Relaxed structures: Ag6InSi

Biaxial strain was applied to Ag6InSi in the (001) plane. Positive strain is tensile. Indices refer to the conventional cell of the ordered crystal (P4/mmm). The atoms and the rest of the lattice relaxed, so that the only stress is the imposed one.

Ag6InSi (P4/mmm), relaxed in r2SCAN (VASP):
{"group": "P4/mmm", "cell": {"a": 4.13, "c": 8.218}, "sites": [["Ag", "1c", 0.5, 0.5, 0], ["Ag", "1d", 0.5, 0.5, 0.5], ["Ag", "4i", 0, 0.5, 0.2608], ["In", "1a", 0, 0, 0], ["Si", "1b", 0, 0, 0.5]]}

Ag6InSi (P4/mmm), relaxed in PBE (SIESTA):
{"group": "P4/mmm", "cell": {"a": 4.193, "c": 8.267}, "sites": [["Ag", "1c", 0.5, 0.5, 0], ["Ag", "1d", 0.5, 0.5, 0.5], ["Ag", "4i", 0, 0.5, 0.2616], ["In", "1a", 0, 0, 0], ["Si", "1b", 0, 0, 0.5]]}

Ag6InSi (P4/mmm), +0.5% biaxial strain in the (001) plane, relaxed in r2SCAN (VASP):
{"group": "P4/mmm", "cell": {"a": 4.149, "c": 8.162}, "sites": [["Ag", "1c", 0.5, 0.5, 0], ["Ag", "1d", 0.5, 0.5, 0.5], ["Ag", "4i", 0, 0.5, 0.2609], ["In", "1a", 0, 0, 0], ["Si", "1b", 0, 0, 0.5]]}

Ag6InSi (P4/mmm), +0.5% biaxial strain in the (001) plane, relaxed in PBEsol (VASP):
{"group": "P4/mmm", "cell": {"a": 4.104, "c": 8.055}, "sites": [["Ag", "1c", 0.5, 0.5, 0], ["Ag", "1d", 0.5, 0.5, 0.5], ["Ag", "4i", 0, 0.5, 0.261], ["In", "1a", 0, 0, 0], ["Si", "1b", 0, 0, 0.5]]}

Ag6InSi (P4/mmm), +0.5% biaxial strain in the (001) plane, relaxed in PBE (SIESTA):
{"group": "P4/mmm", "cell": {"a": 4.213, "c": 8.204}, "sites": [["Ag", "1c", 0.5, 0.5, 0], ["Ag", "1d", 0.5, 0.5, 0.5], ["Ag", "4i", 0, 0.5, 0.2619], ["In", "1a", 0, 0, 0], ["Si", "1b", 0, 0, 0.5]]}

Ag6InSi (P4/mmm), +1% biaxial strain in the (001) plane, relaxed in r2SCAN (VASP):
{"group": "P4/mmm", "cell": {"a": 4.17, "c": 8.106}, "sites": [["Ag", "1c", 0.5, 0.5, 0], ["Ag", "1d", 0.5, 0.5, 0.5], ["Ag", "4i", 0, 0.5, 0.261], ["In", "1a", 0, 0, 0], ["Si", "1b", 0, 0, 0.5]]}

Ag6InSi (P4/mmm), +1% biaxial strain in the (001) plane, relaxed in PBEsol (VASP):
{"group": "P4/mmm", "cell": {"a": 4.124, "c": 8.001}, "sites": [["Ag", "1c", 0.5, 0.5, 0], ["Ag", "1d", 0.5, 0.5, 0.5], ["Ag", "4i", 0, 0.5, 0.2612], ["In", "1a", 0, 0, 0], ["Si", "1b", 0, 0, 0.5]]}

Ag6InSi (P4/mmm), +1% biaxial strain in the (001) plane, relaxed in PBE (SIESTA):
{"group": "P4/mmm", "cell": {"a": 4.234, "c": 8.139}, "sites": [["Ag", "1c", 0.5, 0.5, 0], ["Ag", "1d", 0.5, 0.5, 0.5], ["Ag", "4i", 0, 0.5, 0.2622], ["In", "1a", 0, 0, 0], ["Si", "1b", 0, 0, 0.5]]}

Ag6InSi (P4/mmm), +1.5% biaxial strain in the (001) plane, relaxed in r2SCAN (VASP):
{"group": "P4/mmm", "cell": {"a": 4.191, "c": 8.042}, "sites": [["Ag", "1c", 0.5, 0.5, 0], ["Ag", "1d", 0.5, 0.5, 0.5], ["Ag", "4i", 0, 0.5, 0.2612], ["In", "1a", 0, 0, 0], ["Si", "1b", 0, 0, 0.5]]}

Ag6InSi (P4/mmm), +1.5% biaxial strain in the (001) plane, relaxed in PBEsol (VASP):
{"group": "P4/mmm", "cell": {"a": 4.144, "c": 7.941}, "sites": [["Ag", "1c", 0.5, 0.5, 0], ["Ag", "1d", 0.5, 0.5, 0.5], ["Ag", "4i", 0, 0.5, 0.2614], ["In", "1a", 0, 0, 0], ["Si", "1b", 0, 0, 0.5]]}

Ag6InSi (P4/mmm), +1.5% biaxial strain in the (001) plane, relaxed in PBE (SIESTA):
{"group": "P4/mmm", "cell": {"a": 4.255, "c": 8.08}, "sites": [["Ag", "1c", 0.5, 0.5, 0], ["Ag", "1d", 0.5, 0.5, 0.5], ["Ag", "4i", 0, 0.5, 0.2625], ["In", "1a", 0, 0, 0], ["Si", "1b", 0, 0, 0.5]]}

Ag6InSi (P4/mmm), +1.5% biaxial strain in the (001) plane, other dimensions held, relaxed in r2SCAN (VASP):
{"group": "P4/mmm", "cell": {"a": 4.191, "c": 8.219}, "sites": [["Ag", "1c", 0.5, 0.5, 0], ["Ag", "1d", 0.5, 0.5, 0.5], ["Ag", "4i", 0, 0.5, 0.2613], ["In", "1a", 0, 0, 0], ["Si", "1b", 0, 0, 0.5]]}

Ag6InSi (P4/mmm), +1.5% biaxial strain in the (001) plane, other dimensions held, relaxed in PBEsol (VASP):
{"group": "P4/mmm", "cell": {"a": 4.144, "c": 8.111}, "sites": [["Ag", "1c", 0.5, 0.5, 0], ["Ag", "1d", 0.5, 0.5, 0.5], ["Ag", "4i", 0, 0.5, 0.2614], ["In", "1a", 0, 0, 0], ["Si", "1b", 0, 0, 0.5]]}

Ag6InSi (P4/mmm), +1.5% biaxial strain in the (001) plane, other dimensions held, relaxed in PBE (SIESTA):
{"group": "P4/mmm", "cell": {"a": 4.255, "c": 8.268}, "sites": [["Ag", "1c", 0.5, 0.5, 0], ["Ag", "1d", 0.5, 0.5, 0.5], ["Ag", "4i", 0, 0.5, 0.2624], ["In", "1a", 0, 0, 0], ["Si", "1b", 0, 0, 0.5]]}
